Relaxed structures: Y2Si2O7

In Y2Si2O7, every O atom was replaced by S or Se. Each began in the structure of Y2Si2O7, and the atoms and the lattice relaxed within its symmetry.

Y2Si2O7 (C2/m), relaxed in LDA (SIESTA):
{"group": "C2/m", "cell": {"a": 6.819, "b": 8.856, "c": 4.669, "beta": 101.57}, "sites": [["O", "2c", 0, 0, 0.5], ["O", "4i", 0.1149, 0.5, 0.2814], ["O", "8j", 0.2391, 0.1517, 0.2227], ["Si", "4i", 0.2218, 0, 0.4141], ["Y", "4g", 0, 0.3041, 0]]}

Y2Si2S7 (C2/m), unstable to distortion according to a learned potential, relaxed in PBEsol (VASP):
{"group": "C2/m", "cell": {"a": 8.671, "b": 10.576, "c": 5.8, "beta": 101.31}, "sites": [["S", "2c", 0, 0, 0.5], ["S", "4i", 0.102, 0.5, 0.267], ["S", "8j", 0.2481, 0.3312, 0.7717], ["Si", "4i", 0.2296, 0, 0.4163], ["Y", "4g", 0, 0.2978, 0]]}

Y2Si2S7 (C2/m), unstable to distortion according to a learned potential, relaxed in LDA (SIESTA):
{"group": "C2/m", "cell": {"a": 8.644, "b": 10.173, "c": 5.742, "beta": 100.21}, "sites": [["S", "2c", 0, 0, 0.5], ["S", "4i", 0.0993, 0.5, 0.2541], ["S", "8j", 0.2403, 0.3232, 0.7592], ["Si", "4i", 0.2371, 0, 0.4268], ["Y", "4g", 0, 0.2864, 0]]}

Y2Si2Se7 (C2/m), unstable to distortion according to a learned potential, relaxed in PBEsol (VASP):
{"group": "C2/m", "cell": {"a": 9.235, "b": 10.943, "c": 6.075, "beta": 101.16}, "sites": [["Se", "2c", 0, 0, 0.5], ["Se", "4i", 0.0948, 0.5, 0.2608], ["Se", "8j", 0.2436, 0.3237, 0.7696], ["Si", "4i", 0.2334, 0, 0.4187], ["Y", "4g", 0, 0.2928, 0]]}

Y2Si2Se7 (C2/m), unstable to distortion according to a learned potential, relaxed in LDA (SIESTA):
{"group": "C2/m", "cell": {"a": 9.18, "b": 10.586, "c": 6.032, "beta": 100.21}, "sites": [["Se", "2c", 0, 0, 0.5], ["Se", "4i", 0.092, 0.5, 0.2512], ["Se", "8j", 0.2384, 0.3171, 0.7599], ["Si", "4i", 0.2398, 0, 0.4273], ["Y", "4g", 0, 0.2833, 0]]}
